Relaxed structures: TiBiFe2O6

In TiBiFe2O6, every Fe atom was replaced by Al, Sc or Co. Each began in the structure of TiBiFe2O6, and the atoms and the lattice relaxed within its symmetry.

TiBiAl2O6 (R3), spin-polarized, relaxed in PBEsol (VASP):
{"group": "R3", "cell": {"a": 5.182, "c": 13.291}, "sites": [["Al", "3a", 0, 0, 0.2875], ["Al", "3a", 0, 0, 0.7801], ["Bi", "3a", 0, 0, 0.5174], ["O", "9b", 0.0072, 0.3851, 0.0425], ["O", "9b", 0.0171, 0.5701, 0.5475], ["Ti", "3a", 0, 0, 0.991]]}

TiBiSc2O6 (R3), spin-polarized, relaxed in PBEsol (VASP):
{"group": "R3", "cell": {"a": 5.454, "c": 14.328}, "sites": [["Bi", "3a", 0, 0, 0.4709], ["O", "9b", 0.0061, 0.3243, 0.9625], ["O", "9b", 0.096, 0.7348, 0.7829], ["Sc", "3a", 0, 0, 0.2256], ["Sc", "3a", 0, 0, 0.7045], ["Ti", "3a", 0, 0, 0.0165]]}

TiBiSc2O6 (R3), held on the lattice of TiBiFe2O6, spin-polarized, relaxed in PBEsol (VASP):
{"group": "R3", "cell": {"a": 5.27, "c": 14.056}, "sites": [["Bi", "3a", 0, 0, 0.5266], ["O", "9b", 0.0033, 0.3236, 0.0409], ["O", "9b", 0.0237, 0.5882, 0.5483], ["Sc", "3a", 0, 0, 0.2959], ["Sc", "3a", 0, 0, 0.7731], ["Ti", "3a", 0, 0, 0.9827]]}
